Tetragonal KBiZr2O6 from first principles

This crystal was derived from NaBiTi2O6 (Cmm2) by replacing Na by K, then replacing Ti by Zr.

We optimised the atoms and lattice with plane-wave r2SCAN in our DFT code, keeping the symmetry. For comparison we relaxed it with the hybrid HSE06 (our DFT code) and PBEsol (our DFT code).

Computing times, on virtual CPUs of a shared AMD EPYC server
Method | k-points | One run
r2SCAN (our DFT code) | 6×6×8 | 73 s on 1 CPU
PBEsol (our DFT code) | 6×6×8 | 52 s on 1 CPU
TPSS (VASP) | 6×6×8 | not given
HSE06 (our DFT code) | 6×6×8 | 59 s on 6 CPUs
One run is the wall time to compute the 10-atom cell from scratch, at fixed geometry with those k-points, plus any analysis of its bands, orbitals and charges, which differs between methods.

A machine-learned potential finds that this structure, once disturbed, distorts and gains at least 25 meV per atom. Spin-orbit coupling is left out of the properties listed below, though the crystal holds Bi.

The crystal is tetragonal (P4mm). Its primitive cell in fractional coordinates:
a, b, c = 5.899, 5.899, 4.201 Å; α, β, γ = 90°, 90°, 90°
O 0 0.5 0.9028
O 0.5 0 0.9028
O 0.267 0.267 0.3696
O 0.733 0.733 0.3696
O 0.733 0.267 0.3696
O 0.267 0.733 0.3696
K 0 0 0.9338
Zr 0 0.5 0.4359
Zr 0.5 0 0.4359
Bi 0.5 0.5 0.0807

At 0 K, r2SCAN finds it unstable, with imaginary vibration at the zone centre (down to 41i cm⁻¹).

Property | Method and value
Band gap (eV) | r2SCAN gives 3.52, HSE06 gives 4.51, PBEsol gives 2.98
Formation energy (eV/atom) | r2SCAN gives −2.805, HSE06 gives −2.647, PBEsol gives −2.637
Volume per atom (Å³) | r2SCAN gives 14.62, HSE06 gives 14.54, PBEsol gives 14.43
Harmonic-mean electron mass (m_e) | r2SCAN gives 1.423, HSE06 gives 1.347, PBEsol gives 1.505

In r2SCAN the gap is nearly direct; the valence edge is mainly O p; the conduction edge is mainly Bi p. The machine-learned potential MACE-MPA-0 has no result, as it relaxes the parent to another structure.

A sample of this composition has been made, with a cell that fits Pm-3m (Lelievre et al., 2023).